Computed properties of Ni2GaS3 (Cm)

Ni2GaS3 was derived from Ni2GaS3 (Cc) by rearranging the Ni and Ga atoms into a pattern of space group Cm.

VASP relaxed the cell in r2SCAN, with PBE PAW potentials (S, Ni, Ga_d), a 450 eV cutoff, Gaussian smearing of 0.1 eV. That geometry also served for r2SCAN-L (VASP). A copy was also relaxed with PBEsol (VASP) and the machine-learned potential PET-OMat-S.

Computing times, on virtual CPUs of a shared Intel Xeon server
Method | k-points | One run
r2SCAN (VASP) | 6×6×6 | not given
r2SCAN (GPAW) | 6×6×6 | 23 min on 8 CPUs
PBEsol (VASP) | 6×6×6 | not given
r2SCAN-L (VASP) | 6×6×6 | not given
PET-OMat-S | n/a | under 1 s on 1 CPU
PBEsol+DMFT (w2dynamics) | 6×6×6 | not given
One run is the wall time to compute the 12-atom cell from scratch, at fixed geometry with those k-points, plus any analysis of its bands, orbitals and charges, which differs between methods. DMFT's k-points and times are for primitive cells, which can have fewer atoms, and one run covers its bands and all the iterations of its loop.

The properties listed below are for a state with no moment on Ni. The formation energy's elemental references include the S8 molecule. r2SCAN-L is an orbital-free form of r2SCAN, which takes the density's Laplacian in place of the kinetic energy density. The density of states is a broadened average over interpolated bands, and can be 20% or more from the value at the Fermi level itself.

The crystal is monoclinic (Cm). Its primitive cell in extended XYZ format, in Å:
12
Lattice="3.1098 -5.3602 0.104 3.1042 5.3636 0.096 -1.9178 0.0034 5.8488" pbc="T T T"
S 2.26 0.963 5.299
S 3.164 -1.014 2.395
S 3.161 2.937 2.392
S 2.05 -2.763 5.193
S -1.058 -0.675 5.092
S 0.525 0.96 2.444
Ni 2.892 -4.402 0.622
Ni 2.116 4.877 2.827
Ni 2.12 -2.954 2.833
Ni 2.55 0.962 3.023
Ga 2.975 2.777 0.129
Ga 2.977 -0.858 0.132

Property | Method and value
Formation energy (eV/atom) | r2SCAN gives −0.586, PBEsol gives −0.535, PET-OMat-S gives −0.470
Volume per atom (Å³) | r2SCAN gives 16.41, PBEsol gives 15.98, PET-OMat-S gives 16.70
Bulk modulus (GPa) | PET-OMat-S gives 82
Density of states within 0.4 eV of E_F (states/eV per atom) | r2SCAN gives 0.49, PBEsol gives 0.49, r2SCAN-L gives 0.53

It has no band gap in r2SCAN, and the states at the Fermi level are mainly Ni d. Dynamical mean-field theory (PBEsol+DMFT in w2dynamics; U = 8.5 eV and J = 0.93 eV on Ni d; a static U of 3 eV on S p) describes the paramagnet at 600 K. Such results depend on U and J, and some true Mott insulators stay metals. The paramagnet is a Fermi liquid. It has a mass enhancement of 1.8 and no large unscreened d moment.

At 0 K, PET-OMat-S finds no imaginary vibration at the zone centre.